Relaxed structures: GaAl2As3

Hydrostatic pressure was applied to GaAl2As3. The atoms and the lattice relaxed at each pressure.

GaAl2As3 (Cmcm), at 2 GPa, relaxed in PBE (GPAW):
{"group": "Cmcm", "cell": {"a": 4.257, "b": 22.235, "c": 5.641}, "sites": [["Al", "4c", 0, 0.2222, 0.25], ["Al", "4c", 0, 0.4435, 0.75], ["As", "4c", 0, 0.1116, 0.25], ["As", "4c", 0, 0.2224, 0.75], ["As", "4c", 0, 0.4456, 0.25], ["Ga", "4c", 0, 0.111, 0.75]]}

GaAl2As3 (Cmcm), at 4 GPa, relaxed in PBE (GPAW):
{"group": "Cmcm", "cell": {"a": 4.162, "b": 22.496, "c": 5.54}, "sites": [["Al", "4c", 0, 0.2227, 0.25], ["Al", "4c", 0, 0.4429, 0.75], ["As", "4c", 0, 0.1137, 0.25], ["As", "4c", 0, 0.2203, 0.75], ["As", "4c", 0, 0.448, 0.25], ["Ga", "4c", 0, 0.1103, 0.75]]}

GaAl2As3 (Cmcm), at 6 GPa, relaxed in PBE (GPAW):
{"group": "Cmcm", "cell": {"a": 4.083, "b": 22.676, "c": 5.459}, "sites": [["Al", "4c", 0, 0.2232, 0.25], ["Al", "4c", 0, 0.4424, 0.75], ["As", "4c", 0, 0.1153, 0.25], ["As", "4c", 0, 0.2188, 0.75], ["As", "4c", 0, 0.4496, 0.25], ["Ga", "4c", 0, 0.1099, 0.75]]}

GaAl2As3 (Cmcm), at 8 GPa, relaxed in PBE (GPAW):
{"group": "Cmcm", "cell": {"a": 4.014, "b": 22.847, "c": 5.377}, "sites": [["Al", "4c", 0, 0.2237, 0.25], ["Al", "4c", 0, 0.4418, 0.75], ["As", "4c", 0, 0.1169, 0.25], ["As", "4c", 0, 0.2173, 0.75], ["As", "4c", 0, 0.4513, 0.25], ["Ga", "4c", 0, 0.1093, 0.75]]}
